Computed properties of Ta2Mo2SSe7 (P3m1)

This crystal was built from Nb2Mo2SSe7 (P3m1; itself made from MoSe2 by substitution) by replacing Nb by Ta.

How was it computed?
We optimised the atoms and lattice with plane-wave rev-vdW-DF2 in VASP, keeping the symmetry.

Computing times, on virtual CPUs of a shared server
Method | k-points | One run
rev-vdW-DF2 (VASP) | 11×11×1 | 5 min on 16 CPUs
r2SCAN+rVV10 (VASP) | 11×11×1 | 38 min on 2 CPUs
One run is the wall time to compute the 12-atom cell from scratch, at fixed geometry with those k-points, plus any analysis of its bands, orbitals and charges, which differs between methods.

The density of states is a broadened average over interpolated bands, and can be 20% or more from the value at the Fermi level itself. The formation energy's elemental references include the S8 molecule.

What does the calculation predict?
Method | Formation energy (eV/atom) | Volume per atom (Å³) | Density of states within 0.4 eV of E_F (states/eV per atom)
rev-vdW-DF2 | −0.785 | 20.99 | 0.36

It has no band gap in rev-vdW-DF2, and the states at the Fermi level are mainly Ta d.

Where are the atoms?
The crystal is trigonal, P3m1 (No. 156), with a = 3.362 Å, c = 25.725 Å. Its sites are S 1b (1/3, 2/3, 0.0615); Se 1b (1/3, 2/3, 0.5606), 1c (2/3, 1/3, 0.8103), 1b (1/3, 2/3, 0.6894), 1c (2/3, 1/3, 0.9434), 1c (2/3, 1/3, 0.3103), 1b (1/3, 2/3, 0.1882), 1c (2/3, 1/3, 0.4390); Ta 1b (1/3, 2/3, 0.8769), 1c (2/3, 1/3, 0.1208); Mo 1c (2/3, 1/3, 0.6250), 1b (1/3, 2/3, 0.3747).